Mg4Zr4PdAu3In4 (P-43m)

Mg4Zr4PdAu3In4 was built from MgZrPdZn (F-43m) by replacing Zn by In, then replacing 75% of the Pd by Au in an ordered pattern.

How was it computed?
Structure relaxed by r2SCAN in the program VASP. Relaxed separately: PBEsol (VASP) and the machine-learned potential PET-OMat-S.

Computing times, on virtual CPUs of a shared AMD EPYC server
Method | k-points | One run
r2SCAN (VASP) | 5×5×5 | 3.2 min on 2 CPUs
PBEsol (VASP) | 5×5×5 | 3.7 min on 1 CPU
PET-OMat-S | n/a | under 1 s on 1 CPU
One run is the wall time to compute the 16-atom cell from scratch, at fixed geometry with those k-points, plus any analysis of its bands, orbitals and charges, which differs between methods.

Optical values are for the mean permittivity over polarisations, from direct transitions, broadened by 0.1 eV or more, and lack excitons, local fields and phonons. They have a k-mesh of their own (8×8×8), which can leave them a few per cent off. Free electrons have Gaussian fillings of 0.2 eV here, and an assumed damping of 0.1 eV. In tests on known metals, the reflectance of orange or red light was typically 5 points off, but up to 30 in coloured ones such as copper and gold.

Where are the atoms?
The crystal is cubic (P-43m). Its primitive cell in extended XYZ format, in Å:
16
Lattice="0 6.838 0 6.838 0 0 0 0 -6.838" pbc="T T T"
Mg 0.016 0.016 -0.016
Mg 3.403 0.016 -3.403
Mg 0.016 3.403 -3.403
Mg 3.403 3.403 -0.016
In 1.71 1.71 -5.129
In 5.129 1.71 -1.71
In 1.71 5.129 -1.71
In 5.129 5.129 -5.129
Zr 3.412 3.412 -3.412
Zr 0.007 3.412 -0.007
Zr 3.412 0.007 -0.007
Zr 0.007 0.007 -3.412
Au 5.129 5.129 -1.71
Au 1.71 5.129 -5.129
Au 5.129 1.71 -5.129
Pd 1.71 1.71 -1.71

What does the calculation predict?
Method | Formation energy (eV/atom) | Volume per atom (Å³) | Reflectance at 589 nm (%) | Refractive index at 589 nm
r2SCAN | −0.419 | 19.98 | 43.2 | 2.97
PBEsol | −0.396 | 19.55 | 46.2 | 3.31
PET-OMat-S | −0.370 | 20.37 | n/a | n/a

It has no band gap in r2SCAN.

What is known of its stability?
At 0 K, PET-OMat-S finds a vibration that is very soft or unstable. Its r2SCAN energy of mixing from MgZrPdIn and MgZrAuIn in the F-43m structure is −8 meV/atom.